Relaxed structures: CdCr2Se4

In CdCr2Se4, every Cr atom was replaced by Al, Y or In. Each began in the structure of CdCr2Se4, and the atoms and the lattice relaxed within its symmetry.

CdCr2Se4 (Fd-3m), spin-polarized, relaxed in PBE (VASP):
{"group": "Fd-3m", "origin": 2, "cell": {"a": 10.867}, "sites": [["Cd", "8a", 0.125, 0.125, 0.125], ["Cr", "16d", 0, 0, 0.5], ["Se", "32e", 0.0157, 0.0157, 0.7343]]}

CdIn2Se4 (Fd-3m), relaxed in PBE (VASP):
{"group": "Fd-3m", "origin": 2, "cell": {"a": 11.578}, "sites": [["Cd", "8a", 0.125, 0.125, 0.125], ["In", "16d", 0, 0, 0.5], ["Se", "32e", 0.0095, 0.0095, 0.7405]]}

CdAl2Se4 (Fd-3m), held on the lattice of CdCr2Se4, relaxed in PBE (VASP):
{"group": "Fd-3m", "origin": 2, "cell": {"a": 10.867}, "sites": [["Al", "16d", 0, 0, 0.5], ["Cd", "8a", 0.125, 0.125, 0.125], ["Se", "32e", 0.0137, 0.0137, 0.7363]]}

CdAl2Se4 (Fd-3m), held on the lattice of CdCr2Se4, relaxed in r2SCAN (VASP):
{"group": "Fd-3m", "origin": 2, "cell": {"a": 10.814}, "sites": [["Al", "16d", 0, 0, 0.5], ["Cd", "8a", 0.125, 0.125, 0.125], ["Se", "32e", 0.0136, 0.0136, 0.7364]]}
